Computed properties of YScGa2N4 (C2/m)

YScGa2N4 was derived from YScIn2N4 (C2/m; itself made from ScN by substitution) by replacing In by Ga.

r2SCAN: meta-GGA DFT (our DFT code), gave the structure
HSE06: hybrid DFT (VASP), at the r2SCAN geometry
PBEsol: plane-wave DFT (our DFT code), relaxed for itself
MACE-MPA-0: machine-learned potential, relaxed for itself

Computing times, on virtual CPUs of a shared Intel Xeon server
Method | k-points | One run
r2SCAN (our DFT code) | 9×9×5 | 97 s on 1 CPU
PBEsol (our DFT code) | 9×9×5 | 75 s on 1 CPU
r2SCAN+D3(BJ)-ATM (our DFT code) | 9×9×5 | 50 s on 1 CPU
HSE06 (VASP) | 5×5×3 | not given
N12-SX (VASP) | 5×5×3 | not given
MACE-MPA-0 | n/a | under 1 s on 1 CPU
One run is the wall time to compute the 8-atom cell from scratch, at fixed geometry with those k-points, plus any analysis of its bands, orbitals and charges, which differs between methods.

A machine-learned potential finds that this structure, once disturbed, distorts and gains at least 72 meV per atom.

Property | r2SCAN | HSE06 | PBEsol | MACE-MPA-0
Band gap (eV) | 1.93 | 2.67 | 1.45 | n/a
Formation energy (eV/atom) | −1.049 | n/a | −0.982 | −0.892
Volume per atom (Å³) | 11.51 | n/a | 11.26 | 12.02
Mean static permittivity | 37.6 | n/a | 43.9 | n/a
Harmonic-mean electron mass (m_e) | 0.495 | n/a | 0.453 | n/a
Harmonic-mean hole mass (m_e) | 0.54 | n/a | 0.55 | n/a

In r2SCAN the gap is indirect; the valence edge is mainly N p; the conduction edge is mainly Sc d and Y d.

At 0 K, r2SCAN finds no imaginary vibration at the zone centre, though PBEsol finds it unstable against strain.

data_YScGa2N4
_symmetry_space_group_name_H-M 'C2/m'
_symmetry_Int_Tables_number 12
_cell_length_a 10.159
_cell_length_b 3.126
_cell_length_c 5.833
_cell_angle_alpha 90
_cell_angle_beta 96.42
_cell_angle_gamma 90
loop_
_atom_site_label
_atom_site_fract_x
_atom_site_fract_y
_atom_site_fract_z
N1 0.3675 0 0.6242
N2 0.1291 0 0.8337
Sc1 0 0 0.5
Y1 0 0.5 0
Ga1 0.2642 0 0.2858

Y has 6 N at 2.32 to 2.44 Å; Sc has 6 N at 2.22 to 2.24 Å; Ga has 5 N at 2.07 to 2.16 Å.